Relaxed structures: WPd4

Films of WPd4 with (10-11) faces were cut to different thicknesses. Each has the bulk's composition, and bare surfaces. Indices refer to the conventional cell of the ordered crystal (R-3m). On the cubic axes of the simpler crystal in which Pd and W aren't told apart, (10-11) is of the type {733}. The in-plane lattice was held at the bulk's, and all atoms relaxed.

The (10-11) surface of WPd4 (R-3m), 4.8 Å film, relaxed in r2SCAN:
10
Lattice="11.4247 0.0033 0 -0.3369 2.7507 0 0 0 17.2761" pbc="T T F"
Pd 9.025 2.501 6.327
Pd 4.537 0.556 7.545
Pd 6.693 2.216 7.469
W 10.992 1.346 7.575
Pd 1.935 0.237 8.222
Pd 8.815 1.08 9.054
Pd 6.212 0.761 9.732
W 10.846 2.724 9.701
Pd 3.72 1.852 9.807
Pd 1.388 1.566 10.949

The (10-11) surface of WPd4 (R-3m), 4.8 Å film, relaxed in PBEsol:
10
Lattice="11.3275 0 0 -0.3348 2.7337 0 0 0 17.2761" pbc="T T F"
Pd 8.932 2.481 6.37
Pd 6.582 2.194 7.442
Pd 4.472 0.548 7.575
W 10.93 1.339 7.556
Pd 1.927 0.236 8.319
Pd 8.731 1.069 8.957
Pd 6.186 0.758 9.701
W 10.721 2.7 9.721
Pd 3.741 1.846 9.834
Pd 1.391 1.558 10.906

The (10-11) surface of WPd4 (R-3m), 7.1 Å film, relaxed in r2SCAN:
15
Lattice="11.4247 0.0033 0 -0.3369 2.7507 0 0 0 19.6553" pbc="T T F"
Pd 8.863 2.482 6.526
Pd 4.372 0.536 7.083
W 11.012 1.349 7.535
Pd 6.411 2.181 7.877
Pd 1.932 0.237 8.216
Pd 8.765 1.073 8.874
Pd 3.996 1.885 9.39
W 10.75 2.713 9.828
Pd 6.417 0.786 10.265
Pd 1.648 1.598 10.781
Pd 8.481 2.435 11.439
Pd 4.001 0.49 11.778
W 10.825 1.326 12.121
Pd 6.04 2.136 12.572
Pd 1.549 0.19 13.13

The (10-11) surface of WPd4 (R-3m), 7.1 Å film, relaxed in PBEsol:
15
Lattice="11.3275 0 0 -0.3348 2.7337 0 0 0 19.6553" pbc="T T F"
Pd 8.764 2.461 6.552
Pd 4.34 0.532 7.103
W 10.923 1.338 7.523
Pd 6.348 2.165 7.895
Pd 1.922 0.235 8.245
Pd 8.689 1.064 8.88
Pd 3.962 1.873 9.392
W 10.658 2.693 9.828
Pd 6.361 0.779 10.264
Pd 1.635 1.588 10.775
Pd 8.401 2.416 11.41
Pd 3.975 0.487 11.76
W 10.728 1.314 12.133
Pd 5.983 2.12 12.552
Pd 1.559 0.191 13.103

The (10-11) surface of WPd4 (R-3m), 9.5 Å film, relaxed in r2SCAN:
20
Lattice="11.4247 0.0033 0 -0.3369 2.7507 0 0 0 22.0345" pbc="T T F"
Pd 8.866 2.482 6.512
Pd 4.378 0.536 7.086
W 11.012 1.349 7.547
Pd 6.411 2.181 7.88
Pd 1.936 0.237 8.202
Pd 8.768 1.074 8.852
Pd 3.989 1.885 9.388
W 10.778 2.716 9.807
Pd 6.398 0.784 10.296
Pd 1.621 1.595 10.749
Pd 8.454 2.431 11.286
Pd 4.014 0.492 11.739
W 10.721 1.313 12.227
Pd 6.086 2.141 12.647
Pd 1.644 0.201 13.183
Pd 8.476 1.038 13.832
Pd 3.664 1.845 14.155
W 10.488 2.681 14.488
Pd 6.034 0.739 14.949
Pd 1.209 1.544 15.522

The (10-11) surface of WPd4 (R-3m), 9.5 Å film, relaxed in PBEsol:
20
Lattice="11.3275 0 0 -0.3348 2.7337 0 0 0 22.0345" pbc="T T F"
Pd 8.76 2.46 6.542
Pd 4.343 0.532 7.115
W 10.917 1.337 7.53
Pd 6.346 2.165 7.907
Pd 1.924 0.236 8.232
Pd 8.689 1.064 8.863
Pd 3.954 1.872 9.4
W 10.683 2.696 9.804
Pd 6.34 0.777 10.297
Pd 1.609 1.584 10.755
Pd 8.379 2.414 11.28
Pd 3.983 0.488 11.737
W 10.632 1.302 12.23
Pd 6.034 2.126 12.634
Pd 1.634 0.2 13.171
Pd 8.399 1.029 13.803
Pd 3.642 1.833 14.128
W 10.398 2.661 14.505
Pd 5.98 0.732 14.92
Pd 1.229 1.538 15.493
